Relaxed structures from a DFT study of interstitial Mn in Si3N4 (P63/m)

They can include metastable forms and reference structures, such as a clean host or a free molecule. Learned potentials proposed many of the starting structures, and made any amorphous part.

A periodic cell (MnN96Si72, atomic moments summing to 3 μB), relaxed in r2SCAN:
169
Lattice="0 13.1731 0 11.4083 6.5866 0 -3.8028 6.5866 -11.6244" pbc="T T T"
N -2.424 8.554 -10.903
N 1.019 10.994 -10.896
N 3.801 10.982 -10.897
Si -2.205 11.656 -10.895
Si 5.394 11.658 -10.904
Si 2.419 12.02 -10.896
N -2.393 13.381 -10.898
N 5.213 13.383 -10.905
N 1.38 15.144 -10.896
Si -0.208 15.843 -10.895
Si 7.4 15.847 -10.899
N -2.787 17.583 -10.907
N -0.005 17.558 -10.89
N 7.617 17.563 -10.889
Si 1.581 18.239 -10.87
Si -1.383 18.602 -10.903
Si 6.232 18.591 -10.865
N 1.388 19.962 -10.874
N 5.188 21.75 -10.872
Si 3.6 22.44 -10.878
N 4.855 17.546 -10.85
N -1.413 6.379 -9.453
N 6.231 11.207 -9.453
Si 7.814 23.672 -9.455
Si -1.591 8.103 -9.45
N -0.001 8.784 -9.439
N 2.785 8.759 -9.435
Si 0.211 10.499 -9.44
N -1.37 11.209 -9.442
N 2.386 12.964 -9.443
Si -2.418 14.328 -9.442
Si 5.187 14.327 -9.449
Si 2.211 14.689 -9.441
N -1.013 15.342 -9.442
N 6.595 15.339 -9.448
N 3.802 15.359 -9.432
Si 4.017 17.072 -9.42
N 2.434 17.791 -9.426
N 6.197 19.554 -9.423
Si 1.377 20.916 -9.429
Si 6.021 21.28 -9.428
N 7.611 21.955 -9.443
Si -1.382 5.428 -8.003
N -2.424 8.556 -7.998
Si 3.595 9.259 -7.982
N 1.019 10.995 -7.988
N 3.803 10.976 -7.996
Si -2.211 11.654 -7.99
Si 5.394 11.654 -8.003
Si 2.42 12.015 -7.991
N -2.392 13.378 -7.99
N 5.213 13.378 -7.997
N 1.376 15.14 -7.988
Si -0.207 15.845 -7.99
Si 7.399 15.844 -7.997
N 0.002 17.562 -7.992
N 4.821 17.579 -7.969
N 7.606 17.561 -7.989
Si 1.593 18.241 -7.977
Si 6.222 18.6 -7.974
N 1.409 19.966 -7.979
N 5.179 21.727 -7.979
N 8.624 24.169 -8.006
N -1.407 6.378 -6.556
Si 7.814 10.497 -6.557
N 6.229 11.2 -6.556
Si 1.385 7.741 -6.529
Si -1.589 8.101 -6.548
N 0.002 8.78 -6.535
N 2.785 8.762 -6.531
Si 0.209 10.497 -6.537
N -1.375 11.201 -6.539
N 2.394 12.965 -6.54
Si 5.188 14.327 -6.546
Si 2.213 14.689 -6.537
N -1.016 15.347 -6.538
N 6.59 15.347 -6.546
N 3.804 15.365 -6.532
Si 4.011 17.083 -6.523
N 2.428 17.788 -6.525
N 6.197 19.551 -6.525
Si 8.989 20.915 -6.538
Si 6.014 21.275 -6.529
N 7.605 21.953 -6.541
N 0.005 4.385 -5.09
Si 1.593 5.068 -5.076
Si -1.373 5.425 -5.106
N 1.418 6.794 -5.077
N 5.175 8.546 -5.079
Si 3.594 9.258 -5.08
N 1.014 11.002 -5.085
N 3.798 10.974 -5.093
N 8.625 10.997 -5.11
Si 5.39 11.645 -5.104
Si 2.421 12.016 -5.088
N 5.219 13.374 -5.094
N 1.375 15.135 -5.085
N 8.98 15.142 -5.098
Si -0.207 15.844 -5.086
Si 7.398 15.852 -5.097
N 4.819 17.584 -5.074
N 7.607 17.566 -5.085
Si 9.199 18.24 -5.087
Si 6.222 18.601 -5.075
N 9.024 19.964 -5.087
Si 7.812 10.479 -3.667
N 6.221 11.165 -3.668
N 10.034 12.973 -3.671
Si 5.183 14.335 -3.65
Si 9.827 14.689 -3.654
N -1.016 2.176 -3.631
N 2.427 4.618 -3.621
N 6.194 6.375 -3.623
Si 1.385 7.745 -3.626
Si 6.015 8.1 -3.628
N 0.003 8.788 -3.632
N 2.789 8.764 -3.624
N 7.608 8.767 -3.646
Si 0.212 10.503 -3.632
N 2.399 12.965 -3.633
Si 2.209 14.689 -3.632
N 3.8 15.368 -3.632
N 6.578 15.365 -3.649
Si 4.011 17.085 -3.624
N 10.032 17.789 -3.631
Si 8.993 20.911 -3.634
Si -0.209 2.686 -2.18
N -0.013 4.406 -2.179
Si 1.583 5.07 -2.173
Si 6.224 5.429 -2.172
N 1.407 6.796 -2.173
N 5.185 8.558 -2.174
Si 3.602 9.267 -2.175
N 1.024 10.996 -2.18
N 3.823 10.983 -2.182
N 8.61 10.993 -2.215
Si 5.432 11.652 -2.196
Si 2.433 12.012 -2.182
Si 10.002 12.041 -2.203
N 5.25 13.389 -2.19
N 1.377 15.149 -2.18
N 8.969 15.101 -2.189
Si 7.391 15.841 -2.191
N 4.824 17.577 -2.171
N 7.607 17.558 -2.177
Si 9.196 18.244 -2.18
N 9.014 19.967 -2.178
Mn 7.648 13.04 -1.452
Si 4.012 3.908 -0.722
N 2.429 4.616 -0.725
N 6.203 6.386 -0.723
Si 1.382 7.747 -0.724
Si 8.985 7.755 -0.728
Si 6.028 8.115 -0.723
N -0.009 8.777 -0.728
N 2.785 8.766 -0.725
N 7.613 8.806 -0.722
N 10.394 8.767 -0.729
Si 0.207 10.495 -0.732
Si 7.837 10.542 -0.705
N 6.23 11.228 -0.702
N 2.402 12.965 -0.732
N 9.964 12.953 -0.703
Si 5.191 14.314 -0.711
Si 2.215 14.69 -0.73
Si 9.802 14.687 -0.707
N 6.613 15.323 -0.716
N 3.811 15.363 -0.725
N 10.03 17.786 -0.731

A periodic cell (MnN96Si72, charge +2, atomic moments summing to 4.7 μB), relaxed in r2SCAN:
169
Lattice="0 13.1731 0 11.4083 6.5866 0 -3.8028 6.5866 -11.6244" pbc="T T T"
N -2.426 8.538 -10.897
N 1.034 10.98 -10.893
N 3.805 11.014 -10.894
Si -2.186 11.655 -10.895
Si 5.408 11.676 -10.898
Si 2.407 12.04 -10.895
N -2.417 13.374 -10.893
N 5.227 13.39 -10.897
N 1.382 15.166 -10.893
Si -0.222 15.825 -10.895
Si 7.407 15.825 -10.897
N -0.033 17.549 -10.894
N 7.634 17.544 -10.894
N -2.802 17.591 -10.898
N 4.777 17.693 -10.894
Si 1.538 18.174 -10.9
Si -1.408 18.605 -10.898
Si 6.307 18.592 -10.9
N 1.524 19.948 -10.894
N 5.105 21.639 -10.894
Si 3.561 22.514 -10.9
Mn 3.801 19.762 -10.756
N -0.008 8.784 -9.455
N 3.804 15.361 -9.455
N 2.461 17.842 -9.453
N 6.133 19.558 -9.453
N 2.813 21.879 -9.453
N 7.611 21.96 -9.455
N -1.39 6.38 -9.449
Si -1.6 8.1 -9.439
Si 0.209 10.506 -9.439
N -1.369 11.212 -9.439
N 6.219 11.186 -9.449
N 2.382 12.969 -9.439
Si -2.415 14.325 -9.439
Si 5.193 14.324 -9.44
Si 2.205 14.688 -9.439
N -1.015 15.338 -9.439
N 6.578 15.367 -9.448
Si 4.022 17.053 -9.417
Si 1.348 20.923 -9.417
Si 6.037 21.304 -9.417
Si 7.814 23.682 -9.44
Si -1.378 5.43 -7.991
N -2.433 8.556 -7.994
Si 3.598 9.26 -7.971
N 1.023 10.984 -7.991
N 3.797 10.972 -8.003
Si -2.21 11.659 -7.984
Si 5.391 11.651 -7.991
Si 2.415 12.016 -7.985
N -2.408 13.381 -7.991
N 5.214 13.375 -7.994
N 1.384 15.155 -7.991
Si -0.206 15.844 -7.984
Si 7.394 15.852 -7.99
N 0.007 17.562 -8.003
N 4.818 17.582 -7.985
N 7.603 17.572 -8.003
Si 1.589 18.246 -7.971
Si 6.22 18.6 -7.971
N 1.408 19.969 -7.985
N 5.181 21.729 -7.985
N 8.625 24.175 -7.994
N -1.406 6.379 -6.542
Si 1.377 7.744 -6.522
Si -1.593 8.103 -6.54
N -0.002 8.782 -6.542
N 2.785 8.756 -6.533
Si 0.206 10.499 -6.534
Si 7.813 10.501 -6.54
N -1.376 11.206 -6.537
N 6.226 11.2 -6.542
N 2.39 12.965 -6.537
Si 5.187 14.329 -6.54
Si 2.212 14.689 -6.534
N -1.015 15.348 -6.537
N 3.803 15.367 -6.542
N 6.586 15.353 -6.542
Si 4.012 17.08 -6.522
N 2.432 17.794 -6.533
N 6.19 19.556 -6.533
Si 8.989 20.918 -6.534
Si 6.018 21.281 -6.522
N 7.606 21.957 -6.542
N 0 4.391 -5.084
Si 1.59 5.068 -5.077
Si -1.38 5.43 -5.089
N 1.407 6.792 -5.077
N 5.178 8.559 -5.077
Si 3.593 9.261 -5.077
N 1.015 10.996 -5.084
N 3.801 10.977 -5.084
N 8.623 11 -5.09
Si 5.392 11.653 -5.089
Si 2.418 12.015 -5.083
N 5.214 13.378 -5.09
N 1.377 15.142 -5.083
N 8.978 15.142 -5.09
Si -0.207 15.847 -5.083
Si 7.395 15.85 -5.089
N 4.822 17.583 -5.077
N 7.605 17.565 -5.084
Si 9.196 18.244 -5.083
Si 6.223 18.604 -5.077
N 9.015 19.969 -5.083
N -1.017 2.18 -3.629
N 2.429 4.619 -3.626
N 6.192 6.381 -3.626
Si 1.38 7.743 -3.627
Si 6.016 8.107 -3.627
N -0.001 8.784 -3.626
N 2.785 8.759 -3.626
N 7.607 8.782 -3.626
Si 0.206 10.501 -3.632
Si 7.815 10.496 -3.644
N 6.233 11.204 -3.634
N 2.396 12.964 -3.629
N 9.995 12.969 -3.634
Si 5.182 14.329 -3.643
Si 2.21 14.688 -3.632
Si 9.818 14.694 -3.644
N 6.587 15.345 -3.634
N 3.801 15.367 -3.626
Si 4.012 17.083 -3.627
N 10.028 17.789 -3.629
Si 8.991 20.917 -3.632
Si -0.208 2.678 -2.18
N -0.001 4.397 -2.166
Si 1.593 5.071 -2.178
Si 6.22 5.432 -2.178
N 1.397 6.793 -2.172
N 5.184 8.567 -2.172
Si 3.594 9.258 -2.178
N 1.016 10.999 -2.176
N 3.807 10.976 -2.166
N 8.62 11.001 -2.181
Si 5.391 11.656 -2.195
Si 2.422 12.014 -2.18
Si 10.026 12.014 -2.195
N 5.216 13.38 -2.181
N 1.374 15.141 -2.176
N 8.979 15.139 -2.181
Si 7.398 15.849 -2.195
N 4.826 17.573 -2.172
N 7.601 17.561 -2.166
Si 9.193 18.241 -2.18
N 9.017 19.966 -2.176
Si 4.015 3.914 -0.724
N 2.437 4.621 -0.724
N 6.186 6.386 -0.724
Si 1.382 7.739 -0.724
Si 8.995 7.742 -0.73
Si 6.01 8.107 -0.724
N -0.002 8.786 -0.711
N 2.784 8.752 -0.724
N 7.609 8.782 -0.711
N 10.382 8.781 -0.722
Si 0.206 10.506 -0.731
Si 7.817 10.479 -0.749
N 6.246 11.235 -0.717
N 2.412 12.964 -0.722
N 9.962 12.966 -0.717
Si 5.166 14.337 -0.75
Si 2.206 14.685 -0.73
Si 9.832 14.704 -0.749
N 6.606 15.318 -0.717
N 3.8 15.365 -0.711
N 10.021 17.774 -0.722

A periodic cell (MnN48Si36, charge -4, atomic moments summing to 1.3 μB), relaxed in r2SCAN:
85
Lattice="3.8028 -6.5866 5.8122 -7.6055 0 5.8122 -3.8028 -6.5866 -5.8122" pbc="T T T"
N -2.851 -8.676 -2.155
N -7.163 -6.561 -2.166
N -2.493 -4.651 -2.163
Si -5.951 -7.885 -2.146
Mn -4.292 -6.261 -2.054
Si -6.136 -5.571 -0.9
N -1 -10.953 -0.754
Si -3.644 -9.239 -0.685
N -1.403 -6.756 -0.718
Si -1.618 -5.026 -0.712
N -1.38 -1.984 -0.724
N -5.259 -8.721 -0.634
N -9.197 -6.776 -0.629
N -4.902 -4.202 -0.592
Si -0.215 -10.394 0.697
N -2.812 -8.671 0.721
N 0.04 -8.687 0.652
Si -1.379 -7.713 0.734
N -7.646 -8.773 0.78
Si -6.031 -8.114 0.762
Si -9.03 -7.732 0.756
N -6.238 -6.403 0.758
N -2.448 -4.612 0.754
Si -4.032 -3.839 0.785
N -3.811 -2.126 0.782
Si -2.208 -1.495 0.751
N -1.188 -10.61 2.022
N -1.438 -2.106 2.147
Si -5.337 -11.644 2.192
N -3.756 -10.988 2.177
Si -3.551 -9.302 2.189
N -5.169 -8.568 2.216
N -9.035 -6.771 2.209
N -1.389 -6.78 2.19
Si -6.239 -5.429 2.161
Si 1.399 -5.422 2.219
Si -1.594 -5.053 2.203
Si -9.225 -5.036 2.196
N -7.62 -4.37 2.223
N -4.821 -4.428 2.223
N 0.013 -4.399 2.221
Si 0.157 -2.668 2.19
Si -7.354 -2.64 2.235
Si -2.222 -12.11 2.402
N -6.196 -11.165 3.649
Si -0.407 -10.557 3.604
Si -7.778 -10.492 3.63
N -7.606 -8.765 3.634
N -0.007 -8.778 3.642
Si -1.374 -7.74 3.65
N -2.796 -8.725 3.655
Si -5.993 -8.095 3.652
Si 1.57 -8.114 3.653
Si -8.989 -7.721 3.65
N -6.208 -6.368 3.656
N 1.435 -6.373 3.663
N -2.435 -4.677 3.655
Si -4.004 -3.92 3.663
N -3.753 -2.275 3.675
N -6.521 -2.152 3.659
Si -4.904 -0.985 3.654
Si -5.367 -11.643 5.119
N -3.781 -10.996 5.125
Si -3.563 -9.313 5.108
N -5.149 -8.536 5.103
N -1.408 -6.778 5.096
Si -6.234 -5.413 5.104
Si 1.419 -5.422 5.146
Si -1.573 -5.044 5.108
N -7.614 -4.37 5.113
N -4.813 -4.438 5.12
N 0.031 -4.385 5.093
Si -7.366 -2.635 5.073
Si -5.973 -8.071 6.548
Si -4.002 -3.902 6.55
N -6.241 -11.133 6.56
N -2.801 -8.757 6.556
Si -1.42 -7.717 6.558
N 1.472 -6.369 6.558
N -6.173 -6.349 6.568
N -2.418 -4.591 6.555
N -6.595 -2.206 6.577
N -1.597 -6.773 7.95
N -5.168 -8.536 8.014
N -4.805 -4.405 8.008

A periodic cell (MnN48Si36, charge +2, net moment 5 μB), relaxed in HSE06:
85
Lattice="3.8028 -6.5866 5.8122 -7.6055 0 5.8122 -3.8028 -6.5866 -5.8122" pbc="T T T"
N -2.767 -8.781 -2.183
N -6.219 -6.391 -2.184
N -2.421 -4.592 -2.183
N -1.011 -10.998 -0.726
Si -3.586 -9.263 -0.73
N -5.174 -8.569 -0.729
N -9.018 -6.801 -0.725
N -1.406 -6.785 -0.727
Si -6.227 -5.44 -0.731
Si -1.595 -5.062 -0.729
N -4.831 -4.413 -0.728
N -1.38 -1.968 -0.726
Si -0.205 -10.498 0.735
N -7.609 -8.79 0.734
N -2.775 -8.764 0.721
N 0.006 -8.783 0.734
Si -6.011 -8.115 0.722
Si -8.988 -7.75 0.736
Si -1.379 -7.737 0.723
N -6.2 -6.392 0.72
N -2.432 -4.608 0.721
Si -4.02 -3.914 0.722
N -3.807 -2.192 0.733
Si -2.217 -1.519 0.735
Si -2.404 -12.025 2.181
Si -5.35 -11.609 2.155
N -3.779 -10.971 2.18
N -1.011 -11.01 2.177
Si -3.582 -9.248 2.171
N -5.185 -8.586 2.175
N -9.028 -6.796 2.179
N -1.387 -6.786 2.177
Si -6.216 -5.45 2.169
Si 1.319 -5.418 2.153
Si -9.21 -5.081 2.182
Si -1.609 -5.067 2.171
N -7.61 -4.418 2.18
N -4.839 -4.397 2.176
N -0.019 -4.377 2.18
Si -7.376 -2.739 2.154
Si 0.206 -2.659 2.182
N -1.371 -1.962 2.177
N -6.288 -11.29 3.618
Si -0.22 -10.515 3.634
N -7.602 -8.759 3.625
N -2.792 -8.754 3.628
N -0.024 -8.793 3.625
Si 1.547 -8.155 3.65
Si -6.001 -8.096 3.623
Si -8.995 -7.727 3.635
Si -1.399 -7.738 3.624
N -6.183 -6.381 3.626
N 1.513 -6.39 3.617
N -2.432 -4.629 3.628
Si -4.009 -3.931 3.623
N -3.784 -2.214 3.625
N -6.632 -2.086 3.618
Si -2.194 -1.524 3.634
Si -7.835 -10.438 3.65
Si -5.121 -1.172 3.651
Si -5.386 -11.662 5.1
N -3.809 -10.981 5.071
Si -3.598 -9.267 5.069
N -5.185 -8.57 5.079
N -1.399 -6.795 5.08
Si -6.224 -5.428 5.069
Si 1.384 -5.424 5.099
Si -1.586 -5.072 5.07
N -7.602 -4.387 5.071
N -4.826 -4.403 5.079
N 0.005 -4.399 5.071
Si -7.405 -2.68 5.1
N -6.224 -11.194 6.538
N -2.792 -8.766 6.53
Si -6.022 -8.102 6.517
Si -1.383 -7.754 6.518
N -6.193 -6.376 6.53
N 1.399 -6.382 6.536
N -2.423 -4.623 6.531
Si -4.004 -3.91 6.517
N -6.583 -2.187 6.538
N -5.12 -8.474 7.998
N -1.513 -6.787 8
N -4.776 -4.505 7.999
Mn -3.803 -6.589 8.714

A periodic cell (MnN48Si36, charge +1, net moment 4 μB), relaxed in HSE06:
85
Lattice="3.8028 -6.5866 5.8122 -7.6055 0 5.8122 -3.8028 -6.5866 -5.8122" pbc="T T T"
N -2.787 -8.768 -2.182
N -6.224 -6.381 -2.183
N -2.436 -4.602 -2.181
N -1.04 -10.978 -0.714
Si -3.6 -9.256 -0.728
N -5.183 -8.552 -0.729
N -9.022 -6.794 -0.726
N -1.418 -6.787 -0.728
Si -6.237 -5.431 -0.731
Si -1.606 -5.063 -0.729
N -4.838 -4.408 -0.731
N -1.393 -1.978 -0.717
Si -0.221 -10.492 0.735
N -7.618 -8.78 0.725
N -2.792 -8.76 0.724
N -0.007 -8.778 0.729
Si -6.023 -8.105 0.721
Si -8.997 -7.741 0.733
Si -1.392 -7.737 0.724
N -6.211 -6.381 0.72
N -2.446 -4.616 0.722
Si -4.029 -3.912 0.722
N -3.814 -2.193 0.731
Si -2.227 -1.516 0.732
Si -2.429 -12.015 2.18
Si -5.404 -11.637 2.162
N -3.815 -10.976 2.177
N -1.031 -10.995 2.182
Si -3.602 -9.257 2.172
N -5.193 -8.566 2.174
N -9.028 -6.789 2.18
N -1.404 -6.787 2.176
Si -6.234 -5.436 2.172
Si 1.323 -5.41 2.159
Si -9.213 -5.069 2.183
Si -1.617 -5.067 2.172
N -7.617 -4.395 2.179
N -4.842 -4.401 2.175
N -0.03 -4.373 2.175
Si -7.389 -2.695 2.156
Si 0.194 -2.657 2.182
N -1.384 -1.956 2.179
N -6.278 -11.252 3.633
Si -7.845 -10.473 3.649
Si -0.224 -10.498 3.633
N -7.617 -8.773 3.625
N -2.795 -8.759 3.623
N -0.011 -8.779 3.628
Si -6.022 -8.099 3.621
Si 1.578 -8.116 3.642
Si -9.001 -7.733 3.633
Si -1.396 -7.74 3.625
N -6.207 -6.379 3.625
N 1.454 -6.368 3.622
N -2.443 -4.626 3.626
Si -4.02 -3.924 3.624
N -3.796 -2.208 3.63
N -6.622 -2.122 3.631
Si -2.209 -1.515 3.633
Si -5.149 -1.171 3.646
Si -5.401 -11.654 5.098
N -3.819 -10.976 5.075
Si -3.605 -9.263 5.069
N -5.191 -8.556 5.075
N -1.413 -6.791 5.081
Si -6.238 -5.426 5.072
Si 1.368 -5.416 5.096
Si -1.599 -5.066 5.073
N -7.617 -4.387 5.079
N -4.838 -4.404 5.076
N -0.012 -4.388 5.074
Si -7.413 -2.677 5.098
N -6.241 -11.198 6.542
N -2.786 -8.777 6.519
Si -6.031 -8.1 6.519
Si -1.391 -7.752 6.521
N -6.213 -6.373 6.53
N 1.389 -6.377 6.536
N -2.434 -4.604 6.521
Si -4.019 -3.904 6.519
N -6.594 -2.178 6.541
N -5.154 -8.502 7.983
N -1.477 -6.799 7.995
N -4.81 -4.459 7.986
Mn -3.816 -6.584 8.712

A periodic cell (MnN48Si36, net moment 3 μB), relaxed in HSE06:
85
Lattice="3.8028 -6.5866 5.8122 -7.6055 0 5.8122 -3.8028 -6.5866 -5.8122" pbc="T T T"
N -2.793 -8.766 -2.18
N -6.215 -6.377 -2.18
N -2.435 -4.609 -2.179
N -1.05 -10.974 -0.702
Si -3.605 -9.257 -0.729
N -5.189 -8.547 -0.731
N -9 -6.784 -0.701
N -1.427 -6.793 -0.73
Si -6.234 -5.428 -0.73
Si -1.604 -5.067 -0.729
N -4.828 -4.411 -0.731
N -1.394 -1.993 -0.702
Si -0.225 -10.491 0.737
N -7.616 -8.776 0.724
N -2.801 -8.757 0.724
N -0.014 -8.78 0.724
Si -6.025 -8.101 0.721
Si -8.993 -7.739 0.738
Si -1.395 -7.74 0.722
N -6.202 -6.375 0.722
N -2.44 -4.621 0.724
Si -4.024 -3.911 0.721
N -3.812 -2.196 0.723
Si -2.225 -1.521 0.737
Si -2.44 -12.011 2.185
Si -5.433 -11.654 2.16
N -3.83 -10.98 2.176
N -1.035 -10.991 2.187
Si -3.608 -9.264 2.171
N -5.193 -8.559 2.172
N -9.02 -6.788 2.188
N -1.414 -6.791 2.173
Si 1.385 -5.451 2.16
Si -6.239 -5.422 2.17
Si -9.202 -5.062 2.186
Si -1.596 -5.066 2.171
N -7.615 -4.373 2.175
N -4.836 -4.402 2.172
N -0.001 -4.399 2.175
Si 0.199 -2.68 2.186
Si -7.395 -2.648 2.16
N -1.387 -1.973 2.188
N -6.253 -11.238 3.647
Si -7.84 -10.52 3.645
Si -0.218 -10.49 3.633
N -7.62 -8.795 3.63
N -2.791 -8.764 3.617
N 0.004 -8.775 3.629
Si -6.033 -8.106 3.619
Si 1.607 -8.1 3.644
Si -8.995 -7.746 3.634
Si -1.386 -7.744 3.62
N -6.215 -6.38 3.616
N 1.43 -6.368 3.648
N -2.439 -4.608 3.617
Si -4.025 -3.901 3.619
N -3.826 -2.183 3.63
N -6.624 -2.148 3.647
Si -2.229 -1.515 3.634
Si -5.211 -1.13 3.644
Si -5.397 -11.652 5.104
N -3.812 -10.974 5.081
Si -3.601 -9.263 5.068
N -5.188 -8.557 5.067
N -1.418 -6.788 5.068
Si -6.242 -5.429 5.067
Si 1.364 -5.42 5.104
Si -1.601 -5.06 5.067
N -7.619 -4.391 5.081
N -4.837 -4.407 5.067
N -0.015 -4.386 5.082
Si -7.412 -2.68 5.104
N -6.243 -11.198 6.55
N -2.777 -8.78 6.507
Si -6.035 -8.102 6.512
Si -1.388 -7.748 6.513
N -6.235 -6.383 6.506
N 1.395 -6.38 6.549
N -2.432 -4.588 6.507
Si -4.02 -3.901 6.513
N -6.595 -2.175 6.55
N -5.178 -8.516 7.97
N -1.453 -6.799 7.969
N -4.808 -4.433 7.97
Mn -3.816 -6.584 8.715

A periodic cell (MnN48Si36, charge -1, net moment 2 μB), relaxed in HSE06:
85
Lattice="3.8028 -6.5866 5.8122 -7.6055 0 5.8122 -3.8028 -6.5866 -5.8122" pbc="T T T"
N -2.812 -8.735 -2.188
N -6.206 -6.385 -2.18
N -2.424 -4.641 -2.168
N -0.951 -11.042 -0.726
Si -3.589 -9.261 -0.74
N -5.172 -8.551 -0.74
N -8.998 -6.82 -0.691
N -1.398 -6.819 -0.729
Si -6.199 -5.462 -0.708
Si -1.594 -5.095 -0.722
N -4.817 -4.42 -0.732
N -1.388 -1.985 -0.719
Si -0.177 -10.533 0.72
N -2.779 -8.772 0.719
N 0.016 -8.81 0.734
Si -6.033 -8.178 0.73
Si -8.969 -7.809 0.746
Si -1.366 -7.772 0.717
N -6.18 -6.429 0.735
N -2.482 -4.645 0.697
Si -4.044 -3.899 0.729
N -3.826 -2.177 0.733
Si -2.227 -1.515 0.731
N -7.611 -8.862 0.757
Si -2.424 -12.013 2.18
Si -5.456 -11.502 2.171
N -3.786 -10.974 2.186
N -1 -11.023 2.176
Si -3.579 -9.27 2.178
N -5.162 -8.57 2.189
N -8.991 -6.826 2.186
N -1.421 -6.816 2.169
Si -6.215 -5.469 2.187
Si 1.229 -5.429 2.186
Si -9.179 -5.108 2.212
Si -1.683 -5.094 2.152
N -7.594 -4.419 2.208
N -4.835 -4.411 2.189
N -0.132 -4.399 2.157
Si -7.38 -2.708 2.187
Si 0.192 -2.697 2.182
N -1.392 -1.968 2.176
Si -7.766 -10.578 3.559
Si -0.205 -10.522 3.629
N -7.6 -8.825 3.636
N -2.776 -8.776 3.638
N 0.002 -8.804 3.625
Si -6.017 -8.143 3.642
Si 1.588 -8.126 3.638
Si -8.971 -7.785 3.629
Si -1.378 -7.759 3.629
N -6.192 -6.408 3.643
N 1.393 -6.408 3.632
N -2.459 -4.63 3.603
N -6.593 -2.191 3.647
N -3.826 -2.182 3.625
Si -2.223 -1.525 3.631
Si -5.21 -1.134 3.641
Si -4.034 -3.912 3.666
N -6.077 -11.102 3.776
Si -1.514 -5.05 5
N 0.078 -4.393 4.996
Si -3.579 -9.282 5.093
N -5.151 -8.549 5.101
N -1.408 -6.791 5.065
Si -6.209 -5.44 5.096
Si 1.438 -5.43 5.073
N -7.611 -4.411 5.094
N -4.808 -4.439 5.113
Si -7.404 -2.694 5.099
Si -5.326 -11.674 5.166
N -3.745 -10.995 5.159
N -2.217 -4.438 6.385
N -2.774 -8.781 6.545
Si -6.008 -8.117 6.54
Si -1.408 -7.711 6.539
N 1.399 -6.379 6.538
N -6.623 -2.169 6.543
N -6.194 -11.219 6.594
N -6.241 -6.398 6.55
Si -3.943 -4.069 6.652
N -5.154 -8.551 7.998
N -1.573 -6.745 7.992
N -5.14 -4.279 8.036
Mn -3.742 -5.906 8.076

A periodic cell (MnN48Si36, charge -2, net moment 3 μB), relaxed in HSE06:
85
Lattice="3.8028 -6.5866 5.8122 -7.6055 0 5.8122 -3.8028 -6.5866 -5.8122" pbc="T T T"
N -2.831 -8.725 -2.154
Si -5.97 -7.937 -2.16
N -7.175 -6.568 -2.163
N -2.447 -4.584 -2.159
Mn -4.346 -6.149 -2.145
Si -6.247 -5.572 -0.881
N -1.005 -10.963 -0.69
Si -3.63 -9.262 -0.685
N -5.235 -8.677 -0.652
N -1.43 -6.763 -0.711
Si -1.587 -5.024 -0.702
N -4.805 -4.317 -0.726
N -1.358 -1.956 -0.718
N -9.193 -6.776 -0.631
N -2.783 -8.742 0.745
N 0.015 -8.73 0.724
Si -1.385 -7.721 0.743
N -6.22 -6.393 0.719
N -2.435 -4.604 0.741
Si -4.025 -3.877 0.738
N -3.822 -2.159 0.737
Si -2.217 -1.521 0.745
Si -0.2 -10.448 0.763
N -7.645 -8.757 0.773
Si -6.034 -8.118 0.751
Si -9.037 -7.725 0.762
Si -5.391 -11.643 2.187
N -3.788 -10.982 2.184
N -1.001 -10.882 2.21
Si -3.585 -9.284 2.198
N -5.175 -8.554 2.211
N -9.062 -6.763 2.221
N -1.424 -6.766 2.183
Si -6.226 -5.435 2.153
Si 1.399 -5.412 2.208
Si -9.186 -5.023 2.195
Si -1.598 -5.039 2.198
N -7.595 -4.371 2.209
N -4.813 -4.439 2.179
N 0.007 -4.402 2.214
Si 0.166 -2.684 2.191
Si -7.338 -2.642 2.231
N -1.436 -2.099 2.151
Si -2.437 -12.146 2.377
N -2.775 -8.75 3.648
N 0.033 -8.652 3.64
Si -1.403 -7.689 3.646
N -6.207 -6.37 3.641
Si -4.013 -3.925 3.643
N -6.221 -11.172 3.655
Si -7.803 -10.486 3.66
Si -0.213 -10.327 3.653
N -7.616 -8.761 3.658
Si -6.009 -8.096 3.653
Si 1.645 -8.04 3.653
Si -9.002 -7.73 3.657
N 1.465 -6.329 3.672
N -2.437 -4.662 3.651
N -3.755 -2.274 3.657
N -6.508 -2.144 3.655
Si -4.944 -1.012 3.653
Si -5.388 -11.646 5.116
N -3.79 -10.993 5.109
Si -3.577 -9.299 5.103
N -5.159 -8.54 5.102
N -1.437 -6.764 5.098
Si -6.228 -5.42 5.098
Si -1.594 -5.035 5.111
N -7.601 -4.369 5.105
N -4.817 -4.435 5.107
N 0.015 -4.394 5.109
Si -7.352 -2.636 5.072
Si 1.404 -5.417 5.161
N -2.781 -8.786 6.543
Si -1.418 -7.723 6.546
Si -4.023 -3.886 6.548
N -6.214 -11.136 6.568
Si -5.988 -8.086 6.556
N -6.189 -6.363 6.563
N 1.427 -6.379 6.589
N -2.437 -4.574 6.555
N -6.595 -2.204 6.579
N -1.584 -6.774 7.941
N -5.146 -8.523 8.012
N -4.814 -4.389 8.017
